Relaxed structures: CuSn3O4

Hydrostatic pressure was applied to CuSn3O4. The atoms and the lattice relaxed at each pressure.

CuSn3O4 (P4mm), at 1.5 GPa, relaxed in r2SCAN+rVV10 (VASP):
{"group": "P4mm", "cell": {"a": 3.79, "c": 8.699}, "sites": [["Cu", "1a", 0, 0, 0.0686], ["O", "2c", 0, 0.5, 0.026], ["O", "2c", 0, 0.5, 0.4963], ["Sn", "1a", 0, 0, 0.6281], ["Sn", "1b", 0.5, 0.5, 0.3618], ["Sn", "1b", 0.5, 0.5, 0.8969]]}

CuSn3O4 (P4mm), at 1.5 GPa, relaxed in rev-vdW-DF2 (VASP):
{"group": "P4mm", "cell": {"a": 3.831, "c": 8.722}, "sites": [["Cu", "1a", 0, 0, 0.0716], ["O", "2c", 0, 0.5, 0.0299], ["O", "2c", 0, 0.5, 0.4939], ["Sn", "1a", 0, 0, 0.6251], ["Sn", "1b", 0.5, 0.5, 0.3575], ["Sn", "1b", 0.5, 0.5, 0.8981]]}

CuSn3O4 (P4mm), at 1.5 GPa, relaxed in LDA (CP2K):
{"group": "P4mm", "cell": {"a": 3.765, "c": 8.551}, "sites": [["Cu", "1a", 0, 0, 0.0735], ["O", "2c", 0, 0.5, 0.0296], ["O", "2c", 0, 0.5, 0.4939], ["Sn", "1a", 0, 0, 0.6262], ["Sn", "1b", 0.5, 0.5, 0.3567], ["Sn", "1b", 0.5, 0.5, 0.8968]]}

CuSn3O4 (P4mm), at 3 GPa, relaxed in r2SCAN+rVV10 (VASP):
{"group": "P4mm", "cell": {"a": 3.778, "c": 8.505}, "sites": [["Cu", "1a", 0, 0, 0.0726], ["O", "2c", 0, 0.5, 0.0274], ["O", "2c", 0, 0.5, 0.4952], ["Sn", "1a", 0, 0, 0.6294], ["Sn", "1b", 0.5, 0.5, 0.3574], ["Sn", "1b", 0.5, 0.5, 0.8955]]}

CuSn3O4 (P4mm), at 3 GPa, relaxed in rev-vdW-DF2 (VASP):
{"group": "P4mm", "cell": {"a": 3.819, "c": 8.499}, "sites": [["Cu", "1a", 0, 0, 0.0753], ["O", "2c", 0, 0.5, 0.0314], ["O", "2c", 0, 0.5, 0.493], ["Sn", "1a", 0, 0, 0.627], ["Sn", "1b", 0.5, 0.5, 0.3528], ["Sn", "1b", 0.5, 0.5, 0.8962]]}

CuSn3O4 (P4mm), at 3 GPa, relaxed in LDA (CP2K):
{"group": "P4mm", "cell": {"a": 3.753, "c": 8.373}, "sites": [["Cu", "1a", 0, 0, 0.0766], ["O", "2c", 0, 0.5, 0.0306], ["O", "2c", 0, 0.5, 0.4933], ["Sn", "1a", 0, 0, 0.6278], ["Sn", "1b", 0.5, 0.5, 0.3529], ["Sn", "1b", 0.5, 0.5, 0.895]]}

CuSn3O4 (P4mm), at 6 GPa, relaxed in r2SCAN+rVV10 (VASP):
{"group": "P4mm", "cell": {"a": 3.755, "c": 8.239}, "sites": [["Cu", "1a", 0, 0, 0.0779], ["O", "2c", 0, 0.5, 0.0289], ["O", "2c", 0, 0.5, 0.494], ["Sn", "1a", 0, 0, 0.6317], ["Sn", "1b", 0.5, 0.5, 0.3515], ["Sn", "1b", 0.5, 0.5, 0.893]]}

CuSn3O4 (P4mm), at 6 GPa, relaxed in rev-vdW-DF2 (VASP):
{"group": "P4mm", "cell": {"a": 3.795, "c": 8.2}, "sites": [["Cu", "1a", 0, 0, 0.0804], ["O", "2c", 0, 0.5, 0.0328], ["O", "2c", 0, 0.5, 0.4922], ["Sn", "1a", 0, 0, 0.6301], ["Sn", "1b", 0.5, 0.5, 0.3468], ["Sn", "1b", 0.5, 0.5, 0.8927]]}

CuSn3O4 (P4mm), at 6 GPa, relaxed in LDA (CP2K):
{"group": "P4mm", "cell": {"a": 3.731, "c": 8.121}, "sites": [["Cu", "1a", 0, 0, 0.0816], ["O", "2c", 0, 0.5, 0.0318], ["O", "2c", 0, 0.5, 0.4924], ["Sn", "1a", 0, 0, 0.6302], ["Sn", "1b", 0.5, 0.5, 0.3476], ["Sn", "1b", 0.5, 0.5, 0.8921]]}
